Relaxed structures: BaO

The amount of Ce in BaO was varied, by putting it in place of one Ba atom in cells of 32, 16 and 8 atoms. In each cell the atoms and the lattice relaxed.

Ce substituting for Ba in BaO (Fm-3m), 6.25% Ce, spin-polarized, relaxed in PBEsol (VASP):
{"group": "Im-3m", "cell": {"a": 10.887}, "sites": [["Ba", "6b", 0, 0, 0.5], ["Ba", "24h", 0, 0.249, 0.249], ["Ce", "2a", 0, 0, 0], ["O", "8c", 0.25, 0.25, 0.25], ["O", "12d", 0, 0.25, 0.5], ["O", "12e", 0, 0, 0.2194]]}

Ce substituting for Ba in BaO (Fm-3m), 6.25% Ce, spin-polarized, relaxed in r2SCAN (GPAW):
{"group": "Im-3m", "cell": {"a": 11.057}, "sites": [["Ba", "6b", 0, 0, 0.5], ["Ba", "24h", 0, 0.2489, 0.2489], ["Ce", "2a", 0, 0, 0], ["O", "8c", 0.25, 0.25, 0.25], ["O", "12d", 0, 0.25, 0.5], ["O", "12e", 0, 0, 0.2209]]}

Ce substituting for Ba in BaO (Fm-3m), 12.5% Ce, spin-polarized, relaxed in PBEsol (VASP):
{"group": "Fm-3m", "cell": {"a": 10.802}, "sites": [["Ba", "4b", 0, 0, 0.5], ["Ba", "24d", 0, 0.25, 0.25], ["Ce", "4a", 0, 0, 0], ["O", "8c", 0.25, 0.25, 0.25], ["O", "24e", 0, 0, 0.2243]]}

Ce substituting for Ba in BaO (Fm-3m), 12.5% Ce, spin-polarized, relaxed in r2SCAN (GPAW):
{"group": "Fm-3m", "cell": {"a": 10.969}, "sites": [["Ba", "4b", 0, 0, 0.5], ["Ba", "24d", 0, 0.25, 0.25], ["Ce", "4a", 0, 0, 0], ["O", "8c", 0.25, 0.25, 0.25], ["O", "24e", 0, 0, 0.2255]]}

Ce substituting for Ba in BaO (Fm-3m), 25% Ce, spin-polarized, relaxed in PBEsol (VASP):
{"group": "R3m", "cell": {"a": 7.64, "c": 9.407}, "sites": [["Ba", "9b", 0.1669, 0.3339, 0.3414], ["Ce", "3a", 0, 0, 0.026], ["O", "3a", 0, 0, 0.5114], ["O", "9b", 0.1909, 0.3818, 0.8196]]}

Ce substituting for Ba in BaO (Fm-3m), 25% Ce, spin-polarized, relaxed in r2SCAN (GPAW):
{"group": "R3m", "cell": {"a": 7.769, "c": 9.501}, "sites": [["Ba", "9b", 0.1671, 0.3342, 0.3415], ["Ce", "3a", 0, 0, 0.0251], ["O", "3a", 0, 0, 0.5096], ["O", "9b", 0.1905, 0.3811, 0.8204]]}

Ce substituting for Ba in BaO (Fm-3m), 25% Ce, spin-polarized, relaxed in TM (VASP):
{"group": "R3m", "cell": {"a": 7.688, "c": 9.428}, "sites": [["Ba", "9b", 0.0004, 0.5002, 0.0072], ["Ce", "3a", 0, 0, 0.0227], ["O", "3a", 0, 0, 0.5112], ["O", "9b", 0.1879, 0.3759, 0.8216]]}
